Relaxed structures: HgSe

A uniaxial stress strained HgSe along [1-100]. Positive strain is tensile. The atoms and the rest of the lattice relaxed, so that the only stress is the imposed one.

HgSe (P3221), -0.75% uniaxial strain along [1-100], relaxed in HSE06 (our DFT code):
{"group": "C2", "cell": {"a": 7.797, "b": 4.544, "c": 9.938, "beta": 90.25}, "sites": [["Hg", "2a", 0, 0.7434, 0], ["Hg", "4c", 0.1285, 0.1276, 0.6668], ["Se", "2b", 0, 0.4716, 0.5], ["Se", "4c", 0.2372, 0.7649, 0.8338]]}

HgSe (P3221), -0.75% uniaxial strain along [1-100], relaxed in PBEsol (our DFT code):
{"group": "C2", "cell": {"a": 7.32, "b": 4.266, "c": 9.696, "beta": 90.23}, "sites": [["Hg", "2a", 0, 0.6724, 0], ["Hg", "4c", 0.1632, 0.163, 0.6669], ["Se", "2b", 0, 0.5272, 0.5], ["Se", "4c", 0.2356, 0.2372, 0.1666]]}

HgSe (P3221), -0.75% uniaxial strain along [1-100], relaxed in r2SCAN (our DFT code):
{"group": "C2", "cell": {"a": 7.589, "b": 4.425, "c": 9.912, "beta": 90.28}, "sites": [["Hg", "2a", 0, 0.7217, 0], ["Hg", "4c", 0.1391, 0.1384, 0.6669], ["Se", "2b", 0, 0.4924, 0.5], ["Se", "4c", 0.2476, 0.7546, 0.8338]]}

HgSe (P3221), -0.75% uniaxial strain along [1-100], relaxed in LDA (GPAW):
{"group": "C2", "cell": {"a": 7.171, "b": 4.179, "c": 9.624, "beta": 90.22}, "sites": [["Hg", "2a", 0, 0.659, 0], ["Hg", "4c", 0.1701, 0.17, 0.667], ["Se", "2b", 0, 0.5408, 0.5], ["Se", "4c", 0.2289, 0.2301, 0.1667]]}

HgSe (P3221), -1.5% uniaxial strain along [1-100], relaxed in HSE06 (our DFT code):
{"group": "C2", "cell": {"a": 7.739, "b": 4.553, "c": 9.946, "beta": 90.47}, "sites": [["Hg", "2a", 0, 0.7418, 0], ["Hg", "4c", 0.1296, 0.1277, 0.6669], ["Se", "2b", 0, 0.4714, 0.5], ["Se", "4c", 0.2389, 0.7658, 0.8343]]}

HgSe (P3221), -1.5% uniaxial strain along [1-100], relaxed in PBEsol (our DFT code):
{"group": "C2", "cell": {"a": 7.265, "b": 4.276, "c": 9.719, "beta": 90.48}, "sites": [["Hg", "2a", 0, 0.671, 0], ["Hg", "4c", 0.1633, 0.1627, 0.6672], ["Se", "2b", 0, 0.5273, 0.5], ["Se", "4c", 0.2345, 0.2381, 0.1664]]}

HgSe (P3221), -1.5% uniaxial strain along [1-100], relaxed in r2SCAN (our DFT code):
{"group": "C2", "cell": {"a": 7.532, "b": 4.438, "c": 9.926, "beta": 90.59}, "sites": [["Hg", "2a", 0, 0.7205, 0], ["Hg", "4c", 0.1397, 0.1382, 0.6671], ["Se", "2b", 0, 0.4922, 0.5], ["Se", "4c", 0.2488, 0.7555, 0.8342]]}

HgSe (P3221), -1.5% uniaxial strain along [1-100], relaxed in LDA (GPAW):
{"group": "C2", "cell": {"a": 7.117, "b": 4.188, "c": 9.652, "beta": 90.38}, "sites": [["Hg", "2a", 0, 0.6589, 0], ["Hg", "4c", 0.1699, 0.1696, 0.6672], ["Se", "2b", 0, 0.5408, 0.5], ["Se", "4c", 0.2281, 0.2306, 0.1668]]}

HgSe (P3221), -2.25% uniaxial strain along [1-100], relaxed in HSE06 (our DFT code) (doubtful: two programs disagree under PBEsol):
{"group": "C2", "cell": {"a": 7.68, "b": 4.566, "c": 9.952, "beta": 90.77}, "sites": [["Hg", "2a", 0, 0.7399, 0], ["Hg", "4c", 0.1305, 0.1274, 0.6671], ["Se", "2b", 0, 0.4712, 0.5], ["Se", "4c", 0.2408, 0.7671, 0.835]]}

HgSe (P3221), -2.25% uniaxial strain along [1-100], relaxed in PBEsol (our DFT code) (doubtful: two programs disagree under PBEsol):
{"group": "C2", "cell": {"a": 7.209, "b": 4.287, "c": 9.741, "beta": 90.75}, "sites": [["Hg", "2a", 0, 0.67, 0], ["Hg", "4c", 0.1631, 0.1622, 0.6674], ["Se", "2b", 0, 0.5272, 0.5], ["Se", "4c", 0.2336, 0.2391, 0.1663]]}

HgSe (P3221), -2.25% uniaxial strain along [1-100], relaxed in r2SCAN (our DFT code) (doubtful: two programs disagree under PBEsol):
{"group": "C2", "cell": {"a": 7.475, "b": 4.451, "c": 9.94, "beta": 90.9}, "sites": [["Hg", "2a", 0, 0.7189, 0], ["Hg", "4c", 0.1403, 0.138, 0.6672], ["Se", "2b", 0, 0.4919, 0.5], ["Se", "4c", 0.2498, 0.2566, 0.1653]]}

HgSe (P3221), -2.25% uniaxial strain along [1-100], relaxed in LDA (GPAW):
{"group": "C2", "cell": {"a": 7.062, "b": 4.197, "c": 9.679, "beta": 90.58}, "sites": [["Hg", "2a", 0, 0.6588, 0], ["Hg", "4c", 0.1696, 0.1693, 0.6675], ["Se", "2b", 0, 0.541, 0.5], ["Se", "4c", 0.2273, 0.2309, 0.1669]]}

HgSe (P3221), -2.25% uniaxial strain along [1-100], other dimensions held, relaxed in HSE06 (our DFT code):
{"group": "C2", "cell": {"a": 7.68, "b": 4.536, "c": 9.934, "beta": 90.0}, "sites": [["Hg", "2a", 0, 0.7375, 0], ["Hg", "4c", 0.1321, 0.1296, 0.6663], ["Se", "2b", 0, 0.4742, 0.5], ["Se", "4c", 0.2415, 0.7646, 0.8332]]}

HgSe (P3221), -2.25% uniaxial strain along [1-100], other dimensions held, relaxed in PBEsol (our DFT code):
{"group": "C2", "cell": {"a": 7.209, "b": 4.258, "c": 9.673, "beta": 90.0}, "sites": [["Hg", "2a", 0, 0.6671, 0], ["Hg", "4c", 0.1654, 0.1656, 0.6672], ["Se", "2b", 0, 0.5316, 0.5], ["Se", "4c", 0.2316, 0.2351, 0.1675]]}

HgSe (P3221), -2.25% uniaxial strain along [1-100], other dimensions held, relaxed in r2SCAN (our DFT code):
{"group": "C2", "cell": {"a": 7.474, "b": 4.415, "c": 9.898, "beta": 90.0}, "sites": [["Hg", "2a", 0, 0.7146, 0], ["Hg", "4c", 0.143, 0.1414, 0.6666], ["Se", "2b", 0, 0.4964, 0.5], ["Se", "4c", 0.2483, 0.2531, 0.1671]]}

HgSe (P3221), -2.25% uniaxial strain along [1-100], other dimensions held, relaxed in LDA (GPAW):
{"group": "C2", "cell": {"a": 7.062, "b": 4.171, "c": 9.6, "beta": 90.0}, "sites": [["Hg", "2a", 0, 0.6576, 0], ["Hg", "4c", 0.1704, 0.1708, 0.6673], ["Se", "2b", 0, 0.5452, 0.5], ["Se", "4c", 0.2251, 0.2279, 0.1676]]}
